Relaxed structures: TaVCSi

Biaxial strain was applied to TaVCSi in the (0001) plane. Positive strain is tensile. The atoms and the rest of the lattice relaxed, so that the only stress is the imposed one.

TaVCSi (R3m), +0.75% biaxial strain in the (0001) plane, relaxed in PBE (GPAW):
{"group": "R3m", "cell": {"a": 3.063, "c": 19.327}, "sites": [["C", "3a", 0, 0, 0.7443], ["Si", "3a", 0, 0, 0.2543], ["Ta", "3a", 0, 0, 0.4764], ["V", "3a", 0, 0, 0.0249]]}

TaVCSi (R3m), +1.5% biaxial strain in the (0001) plane, relaxed in PBE (GPAW):
{"group": "R3m", "cell": {"a": 3.086, "c": 19.162}, "sites": [["C", "3a", 0, 0, 0.2556], ["Si", "3a", 0, 0, 0.7456], ["Ta", "3a", 0, 0, 0.5237], ["V", "3a", 0, 0, 0.9751]]}

TaVCSi (R3m), +2.25% biaxial strain in the (0001) plane, relaxed in PBE (GPAW):
{"group": "R3m", "cell": {"a": 3.109, "c": 18.998}, "sites": [["C", "3a", 0, 0, 0.2555], ["Si", "3a", 0, 0, 0.7455], ["Ta", "3a", 0, 0, 0.5238], ["V", "3a", 0, 0, 0.9752]]}

TaVCSi (R3m), +2.25% biaxial strain in the (0001) plane, other dimensions held, relaxed in PBE (GPAW):
{"group": "R3m", "cell": {"a": 3.109, "c": 19.491}, "sites": [["C", "3a", 0, 0, 0.2554], ["Si", "3a", 0, 0, 0.7461], ["Ta", "3a", 0, 0, 0.5244], ["V", "3a", 0, 0, 0.9741]]}
